Relaxed structures: HgS

Films of HgS with (110) faces were cut to different thicknesses. Each has the bulk's composition, and bare surfaces. The in-plane lattice was held at the bulk's, and all atoms relaxed.

HgS (F-43m), relaxed in SCAN (GPAW):
{"group": "F-43m", "cell": {"a": 5.911}, "sites": [["Hg", "4a", 0, 0, 0], ["S", "4d", 0.25, 0.25, 0.75]]}

The (110) surface of HgS (F-43m), 4.2 Å film, relaxed in r2SCAN (VASP):
4
Lattice="5.9384 0 0 0 4.1991 0 0 0 15.0806" pbc="T T F"
S 1.693 0 6.313
Hg 2.76 2.1 7.185
Hg 5.73 0 7.896
S 4.663 2.1 8.767

The (110) surface of HgS (F-43m), 10.4 Å film, relaxed in r2SCAN (VASP):
10
Lattice="5.9384 0 0 0 4.1991 0 0 0 21.3226" pbc="T T F"
S 1.513 0 6.305
Hg 2.666 2.1 6.968
Hg 0.126 0 8.428
S 4.569 2.1 8.601
S 1.52 0 10.661
Hg 3.001 2.1 10.661
S 4.569 2.1 12.721
Hg 0.126 0 12.894
Hg 2.666 2.1 14.355
S 1.513 0 15.018

The (110) surface of HgS (F-43m), 16.6 Å film, relaxed in r2SCAN (VASP):
16
Lattice="5.9384 0 0 0 4.1991 0 0 0 27.5645" pbc="T T F"
S 1.576 0 6.281
Hg 2.68 2.1 7.071
Hg 5.906 0 8.195
S 4.554 2.1 8.717
S 1.555 0 10.498
Hg 2.935 2.1 10.951
Hg 0.011 0 12.48
S 4.538 2.1 12.877
S 1.569 0 14.688
Hg 2.98 2.1 15.084
Hg 5.904 0 16.614
S 4.524 2.1 17.066
S 1.585 0 18.847
Hg 2.937 2.1 19.37
Hg 5.649 0 20.493
S 4.545 2.1 21.284

The (110) surface of HgS (F-43m), 22.9 Å film, relaxed in r2SCAN (VASP):
22
Lattice="5.9384 0 0 0 4.1991 0 0 0 33.8065" pbc="T T F"
S 1.531 0 6.244
Hg 2.651 2.1 6.996
Hg 5.925 0 8.222
S 4.527 2.1 8.642
S 1.503 0 10.507
Hg 2.927 2.1 10.812
Hg 0.066 0 12.601
S 4.52 2.1 12.766
S 1.511 0 14.775
Hg 2.983 2.1 14.855
Hg 0.067 0 16.903
S 4.513 2.1 16.903
S 1.511 0 19.031
Hg 2.983 2.1 18.952
S 4.52 2.1 21.041
Hg 0.066 0 21.206
Hg 2.927 2.1 22.994
S 1.503 0 23.3
S 4.527 2.1 25.164
Hg 5.925 0 25.584
Hg 2.651 2.1 26.811
S 1.531 0 27.563

The (110) surface of HgS (F-43m), 22.9 Å film, relaxed in PBEsol (VASP):
22
Lattice="5.889 0 0 0 4.1641 0 0 0 33.8065" pbc="T T F"
S 1.49 0 6.321
Hg 2.615 2.082 7.037
Hg 0.037 0 8.367
S 4.488 2.082 8.669
S 1.486 0 10.583
Hg 2.936 2.082 10.776
Hg 0.056 0 12.675
S 4.468 2.082 12.775
S 1.497 0 14.803
Hg 2.964 2.082 14.847
Hg 0.048 0 16.903
S 4.461 2.082 16.903
S 1.497 0 19.004
Hg 2.964 2.082 18.959
S 4.468 2.082 21.032
Hg 0.056 0 21.132
Hg 2.936 2.082 23.03
S 1.486 0 23.224
S 4.488 2.082 25.137
Hg 0.037 0 25.44
Hg 2.615 2.082 26.77
S 1.49 0 27.485
